Relaxed structures: Pb2SnTiO6

One point defect at a time was put into Pb2SnTiO6: Sn-on-Ti antisite; Pb-on-Sn antisite; Pb vacancy. The perfect cell has 40 atoms. Its lattice was held, and the atoms relaxed.

A neutral Sn-on-Ti antisite in Pb2SnTiO6 (P4mm), 40-atom cell, relaxed in PBEsol:
{"group": "I4mm", "cell": {"a": 11.229, "c": 8.352}, "sites": [["O", "2a", 0, 0, 0.0466], ["O", "2a", 0, 0, 0.552], ["O", "4b", 0, 0.5, 0.0594], ["O", "8c", 0.1211, 0.1211, 0.8028], ["O", "8c", 0.1257, 0.1257, 0.3279], ["O", "8c", 0.2419, 0.2419, 0.0434], ["O", "16e", 0.1211, 0.3784, 0.8131], ["Pb", "8d", 0, 0.2433, 0.002], ["Pb", "8d", 0, 0.2592, 0.5065], ["Sn", "2a", 0, 0, 0.2856], ["Sn", "8c", 0.2489, 0.2489, 0.7841], ["Ti", "2a", 0, 0, 0.7635], ["Ti", "4b", 0, 0.5, 0.2701]]}

A neutral Pb-on-Sn antisite in Pb2SnTiO6 (P4mm), 40-atom cell, relaxed in PBEsol:
{"group": "I4mm", "cell": {"a": 11.229, "c": 8.352}, "sites": [["O", "2a", 0, 0, 0.2972], ["O", "2a", 0, 0, 0.7839], ["O", "4b", 0, 0.5, 0.2931], ["O", "8c", 0.1285, 0.1285, 0.5601], ["O", "8c", 0.1323, 0.1323, 0.0734], ["O", "8c", 0.2471, 0.2471, 0.8098], ["O", "16e", 0.1275, 0.3711, 0.5634], ["Pb", "2a", 0, 0, 0.0314], ["Pb", "8d", 0, 0.2505, 0.2549], ["Pb", "8d", 0, 0.2524, 0.7497], ["Sn", "2a", 0, 0, 0.534], ["Sn", "4b", 0, 0.5, 0.0342], ["Ti", "8c", 0.2488, 0.2488, 0.5195]]}

A neutral Pb vacancy in Pb2SnTiO6 (P4mm), 40-atom cell, relaxed in PBEsol:
{"group": "Imm2", "cell": {"a": 11.229, "b": 11.229, "c": 8.352}, "sites": [["O", "4c", 0.2133, 0.5, 0.047], ["O", "4c", 0.2329, 0, 0.0457], ["O", "4d", 0, 0.2453, 0.551], ["O", "4d", 0, 0.2955, 0.0709], ["O", "8e", 0.1182, 0.3768, 0.8019], ["O", "8e", 0.1222, 0.1314, 0.8138], ["O", "8e", 0.1226, 0.374, 0.3381], ["O", "8e", 0.1269, 0.1393, 0.2951], ["Pb", "2a", 0, 0, 0.0031], ["Pb", "2b", 0, 0.5, 0.5141], ["Pb", "2b", 0, 0.5, 0.9679], ["Pb", "8e", 0.2445, 0.2464, 0.007], ["Sn", "4c", 0.2412, 0, 0.2881], ["Sn", "4c", 0.248, 0.5, 0.2885], ["Ti", "4d", 0, 0.2465, 0.7566], ["Ti", "4d", 0, 0.2523, 0.2854]]}
